Orthorhombic CaSrZr2O6 from first principles

This crystal was modelled from BaSrZr2O6 (Amm2; itself made from BaTiO3 by substitution) by replacing Ba by Ca, then relaxing it anew from a structure of space group Cmmm.

PBE: plane-wave DFT (VASP), gave the structure
HSE06@PBE: hybrid DFT (GPAW), at the PBE geometry
MACE-MPA-0+D3(BJ): machine-learned potential, relaxed for itself

Computing times, on virtual CPUs of a shared server
Method | k-points | One run
PBE (VASP) | 4×4×6 | not given
SCAN (VASP) | 4×4×6 | not given
HSE06@PBE (GPAW) | 2×2×3 | 2.3 min on 2 CPUs
MACE-MPA-0+D3(BJ) | n/a | under 1 s on 1 CPU
One run is the wall time to compute the 10-atom cell from scratch, at fixed geometry with those k-points, plus any analysis of its bands, orbitals and charges, which differs between methods.

A machine-learned potential finds that this structure, once disturbed, distorts and gains at least 42 meV per atom. The HSE06@PBE k-mesh misses a band edge, which was reached by a step of 0.15 eV along the PBE bands.

data_CaSrZr2O6
_symmetry_space_group_name_H-M 'Cmmm'
_symmetry_Int_Tables_number 65
_cell_length_a 8.111
_cell_length_b 8.18
_cell_length_c 4.182
_cell_angle_alpha 90
_cell_angle_beta 90
_cell_angle_gamma 90
loop_
_atom_site_label
_atom_site_fract_x
_atom_site_fract_y
_atom_site_fract_z
O1 0.25 0.25 0.5
O2 0 0.3135 0
O3 0.1823 0 0
Sr1 0 0.5 0.5
Zr1 0.25 0.25 0
Ca1 0 0 0.5

At 0 K, MACE-MPA-0+D3(BJ) finds it unstable, with imaginary vibration at the zone centre (down to 113i cm⁻¹).

Method | Band gap (eV) | Formation energy (eV/atom) | Volume per atom (Å³) | Bulk modulus (GPa)
PBE | 3.26 | −3.273 | 13.87 | n/a
HSE06@PBE | 5.17 | n/a | n/a | n/a
MACE-MPA-0+D3(BJ) | n/a | −3.440 | 13.80 | 154

In PBE the gap is indirect; the valence edge is mainly O p; the conduction edge is mainly Zr d.